Relaxed structures: PtCoO2

In PtCoO2, one Pt atom in 7 was replaced by Be or Lu. All runs used one cell of 28 atoms, in which the atoms and the lattice relaxed.

Be substituting for Pt in PtCoO2 (R-3m), 1 in 7, relaxed in r2SCAN:
{"group": "R-3", "cell": {"a": 7.439, "c": 17.614}, "sites": [["Be", "3a", 0, 0, 0], ["Co", "3b", 0, 0, 0.5], ["Co", "18f", 0.0478, 0.2363, 0.1648], ["O", "6c", 0, 0, 0.1023], ["O", "18f", 0.0442, 0.2385, 0.5544], ["O", "18f", 0.0477, 0.2372, 0.78], ["Pt", "18f", 0.0465, 0.2416, 0.667]]}

Be substituting for Pt in PtCoO2 (R-3m), 1 in 7, relaxed in PBEsol:
{"group": "R-3", "cell": {"a": 7.407, "c": 17.53}, "sites": [["Be", "3b", 0, 0, 0.5], ["Co", "3a", 0, 0, 0], ["Co", "18f", 0.0479, 0.8118, 0.665], ["O", "6c", 0, 0, 0.3973], ["O", "18f", 0.0443, 0.8055, 0.0544], ["O", "18f", 0.0481, 0.8104, 0.2798], ["Pt", "18f", 0.0469, 0.8053, 0.167]]}

Be substituting for Pt in PtCoO2 (R-3m), 1 in 7, relaxed in r2SCAN+rVV10:
{"group": "R-3", "cell": {"a": 7.409, "c": 17.594}, "sites": [["Be", "3b", 0, 0, 0.5], ["Co", "3a", 0, 0, 0], ["Co", "18f", 0.0479, 0.8116, 0.6649], ["O", "6c", 0, 0, 0.3977], ["O", "18f", 0.0441, 0.8056, 0.0545], ["O", "18f", 0.0478, 0.8106, 0.2798], ["Pt", "18f", 0.0466, 0.8049, 0.167]]}

Be substituting for Pt in PtCoO2 (R-3m), 1 in 7, relaxed in HSE06:
{"group": "R-3", "cell": {"a": 7.43, "c": 17.523}, "sites": [["Be", "3a", 0, 0, 0], ["Co", "3b", 0, 0, 0.5], ["Co", "18f", 0.0478, 0.2364, 0.1649], ["O", "6c", 0, 0, 0.103], ["O", "18f", 0.0444, 0.2384, 0.5541], ["O", "18f", 0.0477, 0.2372, 0.7801], ["Pt", "18f", 0.0467, 0.2417, 0.667]]}

Lu substituting for Pt in PtCoO2 (R-3m), 1 in 7, relaxed in r2SCAN:
{"group": "R-3", "cell": {"a": 7.529, "c": 17.968}, "sites": [["Co", "3a", 0, 0, 0], ["Co", "18f", 0.0478, 0.8089, 0.6686], ["Lu", "3b", 0, 0, 0.5], ["O", "6c", 0, 0, 0.3818], ["O", "18f", 0.0475, 0.8069, 0.2784], ["O", "18f", 0.0486, 0.8098, 0.0538], ["Pt", "18f", 0.0442, 0.8041, 0.1663]]}

Lu substituting for Pt in PtCoO2 (R-3m), 1 in 7, relaxed in PBEsol:
{"group": "R-3", "cell": {"a": 7.502, "c": 17.855}, "sites": [["Co", "3a", 0, 0, 0], ["Co", "18f", 0.0478, 0.8088, 0.6686], ["Lu", "3b", 0, 0, 0.5], ["O", "6c", 0, 0, 0.3815], ["O", "18f", 0.0474, 0.807, 0.2783], ["O", "18f", 0.0486, 0.81, 0.0538], ["Pt", "18f", 0.0442, 0.8049, 0.1663]]}

Lu substituting for Pt in PtCoO2 (R-3m), 1 in 7, relaxed in r2SCAN+rVV10:
{"group": "R-3", "cell": {"a": 7.5, "c": 17.937}, "sites": [["Co", "3b", 0, 0, 0.5], ["Co", "18f", 0.0478, 0.2389, 0.1686], ["Lu", "3a", 0, 0, 0], ["O", "6c", 0, 0, 0.118], ["O", "18f", 0.0475, 0.2405, 0.7783], ["O", "18f", 0.0487, 0.2387, 0.5539], ["Pt", "18f", 0.0443, 0.2399, 0.6663]]}

Lu substituting for Pt in PtCoO2 (R-3m), 1 in 7, relaxed in HSE06:
{"group": "R-3", "cell": {"a": 7.521, "c": 17.88}, "sites": [["Co", "3b", 0, 0, 0.5], ["Co", "18f", 0.0478, 0.239, 0.1687], ["Lu", "3a", 0, 0, 0], ["O", "6c", 0, 0, 0.1187], ["O", "18f", 0.0476, 0.2408, 0.7786], ["O", "18f", 0.0489, 0.2388, 0.5536], ["Pt", "18f", 0.0444, 0.2399, 0.6663]]}
